Computed properties of SrAgPO4 (I-4)

This crystal was built from CaAgAsO4 (I-4) by replacing As by P, then replacing Ca by Sr.

The geometry is from r2SCAN (our DFT code, 500 eV cutoff) under symmetry constraints. Single-point runs followed with the hybrid HSE06 (VASP). Values from PBEsol (our DFT code) and the machine-learned potential MACE-MPA-0 follow a separate relaxation.

Computing times, on virtual CPUs of a shared AMD EPYC server
Method | k-points | One run
r2SCAN (our DFT code) | 6×6×6 | 52 s on 1 CPU
PBEsol (our DFT code) | 6×6×6 | 26 s on 1 CPU
r2SCAN+D3(BJ) (our DFT code) | 6×6×6 | 36 s on 1 CPU
HLE17 (VASP) | 6×6×6 | not given
PBE0 (VASP) | 3×3×3 | not given
HSE06 (VASP) | 3×3×3 | not given
MACE-MPA-0 | n/a | under 1 s on 1 CPU
One run is the wall time to compute the 7-atom cell from scratch, at fixed geometry with those k-points, plus any analysis of its bands, orbitals and charges, which differs between methods.

The formation energy's elemental references include orthorhombic P.

The crystal is tetragonal (I-4). Its primitive cell in extended XYZ format, in Å:
7
Lattice="-2.8418 2.8418 3.8212 2.8418 -2.8418 3.8212 2.8418 2.8418 -3.8212" pbc="T T T"
O 1.966 -0.938 2.771
O 1.904 0.876 1.05
O 0.876 3.78 -1.05
O 0.938 1.966 4.871
Sr 0 0 3.821
P 2.842 0 1.911
Ag 0 0 0

Sr has 4 O at 2.42 Å; Ag has 4 O at 2.34 Å; P has 4 O at 1.55 Å.

Band gap (eV): r2SCAN gives 2.66, HSE06 gives 3.94, PBEsol gives 2.22
Formation energy (eV/atom): r2SCAN gives −2.295, PBEsol gives −2.147, MACE-MPA-0 gives −2.276
Volume per atom (Å³): r2SCAN gives 17.63, PBEsol gives 17.40, MACE-MPA-0 gives 18.51
Mean static permittivity: PBEsol gives 8.9
Harmonic-mean electron mass (m_e): r2SCAN gives 0.557, PBEsol gives 0.548
Harmonic-mean hole mass (m_e): r2SCAN gives 6.62, PBEsol gives 6.23
Mean electronic permittivity: r2SCAN gives 2.62, PBEsol gives 2.82

In r2SCAN the gap is indirect; the valence edge is mainly Ag d and O p; the conduction edge is mainly Sr s and Ag s. The cohesive energies that follow leave out zero-point motion and spin-orbit coupling. Auxiliary-field quantum Monte Carlo (AFQMC, in our DFT code with VASP) gives a cohesive energy of 5.03 ± 0.08 eV/atom at the r2SCAN geometry, while PBEsol gives 5.31, r2SCAN gives 5.04, Hartree-Fock gives 3.20 and the RPA on Hartree-Fock's orbitals gives 4.66.

At 0 K, r2SCAN finds no imaginary vibration at the zone centre, though PBEsol finds almost no stiffness against one strain.